Nb4V2As5 (Ibam)

The starting structure is that of Nb4V2Si5 (Ibam), with Si replaced by As.

VASP relaxed the atoms and the lattice in PBE, with PBE PAW potentials (V_pv, As, Nb_pv), a 520 eV cutoff, Gaussian smearing of 0.1 eV and 5×5×5 k-points along the computed cell's own vectors. The spins are collinear and spin–orbit coupling is left out, so no moment has an orbital part. An atom's moment is the part within a sphere round it, so the atoms' moments needn't add up to the cell's.

Computing times, on virtual CPUs of a shared Intel Xeon server
Method | k-points | Work | Runs | Total CPU time
PBE (VASP) | 5×5×5 | 1 cell of 22 atoms, relaxed | 5 | 6.1 h
A total includes any relaxation, mostly from another method's geometry, and further runs for band edges, spin states, other properties or references, whose cells and meshes can differ.

A machine-learned potential finds that the relaxed structure, once disturbed, distorts and gains about 7 meV per atom or more. The PBE formation energy is against the pure elements, each relaxed by the same method, and has no fitted corrections. In a test on known compounds, such values lay typically 0.05 eV per atom from measured enthalpies, and over 0.18 in one case of ten. It doesn't show whether the crystal is stable against other compounds.

The crystal is orthorhombic, Ibam (No. 72), with a = 7.709 Å, b = 18.146 Å, c = 5.100 Å. These and the sites are of the conventional cell, and the computed one has 22 atoms.

Element | Site | Position | Spin moment in PBE (μB)
V | 8g | 0, 0.1923, 1/4 | 0.00
As | 8j | 0.2996, 0.2112, 0 | 0.00
As | 8j | 0.3879, 0.4268, 0 | 0.00
As | 4b | 0, 1/2, 1/4 | 0.00
Nb | 8j | 0.1233, 0.3355, 0 | 0.00
Nb | 8j | 0.2398, 0.0675, 0 | 0.00

Property | Method and value
Net spin moment of the 22-atom cell | PBE gives 0.00 μB
Formation energy | PBE gives −0.447 eV/atom
Volume | PBE gives 16.22 Å³ per atom

In PBE the state given has no atom with a moment of 0.1 μB or more, and no gap or one of under 0.1 eV. Its spins started with sizes of 2.5 μB on V. The crystal was first relaxed from a start with parallel spins, and two other patterns of signs were then tried at that geometry. Both ended with much the same moments as the first. An order that wasn't tried may lie lower. The relaxation kept the symmetry of the atoms and their starting spins. Any distortions of under 0.02 Å were then averaged out.